Relaxed structures: Li3Cd

One point defect at a time was put into Li3Cd: Cd-on-Li antisite (next to 8 Li); Li-on-Cd antisite. The perfect cell has 32 atoms. Its lattice was held, and the atoms relaxed.

A neutral Cd-on-Li antisite (next to 8 Li) in Li3Cd (Fm-3m), 32-atom cell, relaxed in PBEsol (VASP):
{"group": "Fm-3m", "cell": {"a": 13.131}, "sites": [["Cd", "4a", 0, 0, 0], ["Cd", "8c", 0.25, 0.25, 0.25], ["Cd", "24e", 0, 0, 0.2493], ["Li", "4b", 0, 0, 0.5], ["Li", "24d", 0, 0.25, 0.25], ["Li", "32f", 0.1243, 0.1243, 0.1243], ["Li", "32f", 0.1248, 0.1248, 0.3752]]}

A neutral Li-on-Cd antisite in Li3Cd (Fm-3m), 32-atom cell, relaxed in PBEsol (VASP):
{"group": "Fm-3m", "cell": {"a": 13.131}, "sites": [["Cd", "4b", 0, 0, 0.5], ["Cd", "24d", 0, 0.25, 0.25], ["Li", "4a", 0, 0, 0], ["Li", "8c", 0.25, 0.25, 0.25], ["Li", "24e", 0, 0, 0.256], ["Li", "32f", 0.1256, 0.1256, 0.3744], ["Li", "32f", 0.1267, 0.1267, 0.1267]]}
